Relaxed structures: C4H4Cl2

Hydrostatic pressure was applied to C4H4Cl2. The atoms and the lattice relaxed at each pressure.

C4H4Cl2 (P-1), at 1.5 GPa, relaxed in HSE06+D3 (VASP):
{"group": "P-1", "cell": {"a": 3.95, "b": 5.336, "c": 11.649, "alpha": 89.43, "beta": 87.9, "gamma": 82.97}, "sites": [["C", "2i", 0.0175, 0.5693, 0.5517], ["C", "2i", 0.0608, 0.8763, 0.0215], ["C", "2i", 0.2053, 0.7599, 0.5524], ["C", "2i", 0.2655, 0.8471, 0.1101], ["Cl", "2i", 0.2458, 0.9342, 0.6721], ["Cl", "2i", 0.4203, 0.5606, 0.1654], ["H", "2i", 0.018, 0.2858, 0.0207], ["H", "2i", 0.1128, 0.4851, 0.3701], ["H", "2i", 0.3432, 0.8199, 0.4772], ["H", "2i", 0.3499, 0.0046, 0.1538]]}

C4H4Cl2 (P-1), at 1.5 GPa, relaxed in rVV10 (our DFT code):
{"group": "P-1", "cell": {"a": 3.848, "b": 5.253, "c": 11.687, "alpha": 89.51, "beta": 87.64, "gamma": 82.8}, "sites": [["C", "2i", 0.017, 0.5704, 0.5519], ["C", "2i", 0.062, 0.8742, 0.0219], ["C", "2i", 0.2091, 0.7668, 0.5524], ["C", "2i", 0.2679, 0.8458, 0.1122], ["Cl", "2i", 0.2467, 0.9473, 0.6742], ["Cl", "2i", 0.4289, 0.5496, 0.1688], ["H", "2i", 0.0148, 0.2921, 0.0212], ["H", "2i", 0.1164, 0.4862, 0.3695], ["H", "2i", 0.3507, 0.0061, 0.1574], ["H", "2i", 0.3513, 0.83, 0.4773]]}

C4H4Cl2 (P-1), at 1.5 GPa, relaxed in r2SCAN+D3(BJ) (our DFT code):
{"group": "P-1", "cell": {"a": 3.829, "b": 5.248, "c": 11.737, "alpha": 89.86, "beta": 87.89, "gamma": 82.45}, "sites": [["C", "2i", 0.016, 0.5705, 0.5515], ["C", "2i", 0.0607, 0.8752, 0.0224], ["C", "2i", 0.2065, 0.7659, 0.5525], ["C", "2i", 0.2714, 0.8494, 0.1108], ["Cl", "2i", 0.2432, 0.9455, 0.6728], ["Cl", "2i", 0.4297, 0.5573, 0.1685], ["H", "2i", 0.0222, 0.2909, 0.018], ["H", "2i", 0.1173, 0.4848, 0.3711], ["H", "2i", 0.3481, 0.8278, 0.4783], ["H", "2i", 0.3596, 0.0103, 0.1532]]}

C4H4Cl2 (P-1), at 3 GPa, relaxed in HSE06+D3 (VASP):
{"group": "P-1", "cell": {"a": 3.798, "b": 5.192, "c": 11.554, "alpha": 89.5, "beta": 87.67, "gamma": 82.66}, "sites": [["C", "2i", 0.0158, 0.5705, 0.5524], ["C", "2i", 0.0609, 0.873, 0.0221], ["C", "2i", 0.2079, 0.7671, 0.5535], ["C", "2i", 0.2717, 0.8436, 0.1115], ["Cl", "2i", 0.2435, 0.947, 0.674], ["Cl", "2i", 0.4295, 0.5504, 0.1689], ["H", "2i", 0.0227, 0.2928, 0.0202], ["H", "2i", 0.1199, 0.4868, 0.3692], ["H", "2i", 0.3516, 0.8283, 0.4777], ["H", "2i", 0.3594, 0.0061, 0.1545]]}

C4H4Cl2 (P-1), at 3 GPa, relaxed in rVV10 (our DFT code):
{"group": "P-1", "cell": {"a": 3.73, "b": 5.139, "c": 11.617, "alpha": 89.56, "beta": 87.35, "gamma": 82.46}, "sites": [["C", "2i", 0.0149, 0.5711, 0.5525], ["C", "2i", 0.0613, 0.8713, 0.0223], ["C", "2i", 0.2103, 0.7722, 0.5535], ["C", "2i", 0.2736, 0.8424, 0.1128], ["Cl", "2i", 0.2421, 0.9577, 0.6757], ["Cl", "2i", 0.4359, 0.5407, 0.1712], ["H", "2i", 0.0214, 0.2976, 0.0203], ["H", "2i", 0.1236, 0.4881, 0.3689], ["H", "2i", 0.3576, 0.8361, 0.4779], ["H", "2i", 0.361, 0.0067, 0.1568]]}

C4H4Cl2 (P-1), at 3 GPa, relaxed in r2SCAN+D3(BJ) (our DFT code):
{"group": "P-1", "cell": {"a": 3.712, "b": 5.126, "c": 11.626, "alpha": 89.8, "beta": 87.54, "gamma": 82.24}, "sites": [["C", "2i", 0.014, 0.5714, 0.5522], ["C", "2i", 0.0605, 0.872, 0.0227], ["C", "2i", 0.2085, 0.7717, 0.5534], ["C", "2i", 0.2763, 0.8451, 0.1118], ["Cl", "2i", 0.24, 0.9564, 0.6745], ["Cl", "2i", 0.4368, 0.5469, 0.1709], ["H", "2i", 0.0267, 0.2966, 0.0181], ["H", "2i", 0.1248, 0.4863, 0.3701], ["H", "2i", 0.3556, 0.8343, 0.4785], ["H", "2i", 0.3672, 0.01, 0.1538]]}

C4H4Cl2 (P-1), at 4.5 GPa, relaxed in HSE06+D3 (VASP):
{"group": "P-1", "cell": {"a": 3.692, "b": 5.085, "c": 11.497, "alpha": 89.61, "beta": 87.47, "gamma": 82.32}, "sites": [["C", "2i", 0.0144, 0.5713, 0.5529], ["C", "2i", 0.061, 0.8704, 0.0225], ["C", "2i", 0.2098, 0.7722, 0.5542], ["C", "2i", 0.2757, 0.8412, 0.1125], ["Cl", "2i", 0.242, 0.9567, 0.6751], ["Cl", "2i", 0.4361, 0.5432, 0.1715], ["H", "2i", 0.0253, 0.2982, 0.0199], ["H", "2i", 0.1252, 0.488, 0.3686], ["H", "2i", 0.3576, 0.8339, 0.478], ["H", "2i", 0.3644, 0.008, 0.1551]]}

C4H4Cl2 (P-1), at 4.5 GPa, relaxed in rVV10 (our DFT code):
{"group": "P-1", "cell": {"a": 3.644, "b": 5.059, "c": 11.554, "alpha": 89.59, "beta": 87.13, "gamma": 82.19}, "sites": [["C", "2i", 0.0133, 0.5715, 0.553], ["C", "2i", 0.0607, 0.8691, 0.0226], ["C", "2i", 0.2111, 0.776, 0.5542], ["C", "2i", 0.278, 0.8394, 0.1131], ["Cl", "2i", 0.2388, 0.9653, 0.6767], ["Cl", "2i", 0.4412, 0.5339, 0.1729], ["H", "2i", 0.0269, 0.3012, 0.0199], ["H", "2i", 0.1289, 0.4895, 0.3683], ["H", "2i", 0.362, 0.8401, 0.4781], ["H", "2i", 0.3688, 0.0065, 0.1564]]}

C4H4Cl2 (P-1), at 4.5 GPa, relaxed in r2SCAN+D3(BJ) (our DFT code):
{"group": "P-1", "cell": {"a": 3.631, "b": 5.038, "c": 11.543, "alpha": 89.84, "beta": 87.33, "gamma": 81.9}, "sites": [["C", "2i", 0.0129, 0.5722, 0.5527], ["C", "2i", 0.0604, 0.8697, 0.0229], ["C", "2i", 0.2103, 0.7756, 0.5539], ["C", "2i", 0.2799, 0.8424, 0.1126], ["Cl", "2i", 0.239, 0.9646, 0.6754], ["Cl", "2i", 0.4429, 0.5399, 0.1729], ["H", "2i", 0.0293, 0.3009, 0.0182], ["H", "2i", 0.1295, 0.4868, 0.3692], ["H", "2i", 0.3608, 0.8379, 0.4783], ["H", "2i", 0.3718, 0.0106, 0.1543]]}

C4H4Cl2 (P-1), at 6 GPa, relaxed in HSE06+D3 (VASP):
{"group": "P-1", "cell": {"a": 3.601, "b": 5.007, "c": 11.463, "alpha": 89.67, "beta": 87.27, "gamma": 82.06}, "sites": [["C", "2i", 0.0134, 0.5716, 0.5532], ["C", "2i", 0.0609, 0.8684, 0.0226], ["C", "2i", 0.2108, 0.7762, 0.5548], ["C", "2i", 0.2785, 0.8391, 0.1132], ["Cl", "2i", 0.2407, 0.9637, 0.6758], ["Cl", "2i", 0.4406, 0.5376, 0.1735], ["H", "2i", 0.0276, 0.3021, 0.02], ["H", "2i", 0.1287, 0.4903, 0.3682], ["H", "2i", 0.361, 0.839, 0.4781], ["H", "2i", 0.3679, 0.009, 0.1556]]}

C4H4Cl2 (P-1), at 6 GPa, relaxed in rVV10 (our DFT code):
{"group": "P-1", "cell": {"a": 3.578, "b": 4.993, "c": 11.502, "alpha": 89.66, "beta": 86.98, "gamma": 81.91}, "sites": [["C", "2i", 0.0123, 0.5719, 0.5533], ["C", "2i", 0.0605, 0.8673, 0.0227], ["C", "2i", 0.2122, 0.7789, 0.5546], ["C", "2i", 0.2809, 0.8373, 0.1136], ["Cl", "2i", 0.2376, 0.9717, 0.6773], ["Cl", "2i", 0.4458, 0.5287, 0.1744], ["H", "2i", 0.0293, 0.3044, 0.02], ["H", "2i", 0.1323, 0.4905, 0.3678], ["H", "2i", 0.3653, 0.8428, 0.478], ["H", "2i", 0.3725, 0.007, 0.1566]]}

C4H4Cl2 (P-1), at 6 GPa, relaxed in r2SCAN+D3(BJ) (our DFT code):
{"group": "P-1", "cell": {"a": 3.56, "b": 4.975, "c": 11.478, "alpha": 89.83, "beta": 87.14, "gamma": 81.75}, "sites": [["C", "2i", 0.0116, 0.5725, 0.5531], ["C", "2i", 0.06, 0.8679, 0.0229], ["C", "2i", 0.211, 0.7788, 0.5544], ["C", "2i", 0.283, 0.8394, 0.113], ["Cl", "2i", 0.2365, 0.9707, 0.6763], ["Cl", "2i", 0.4472, 0.5338, 0.1742], ["H", "2i", 0.0332, 0.3036, 0.0185], ["H", "2i", 0.1338, 0.4883, 0.3686], ["H", "2i", 0.3644, 0.8413, 0.4783], ["H", "2i", 0.3768, 0.0097, 0.1545]]}
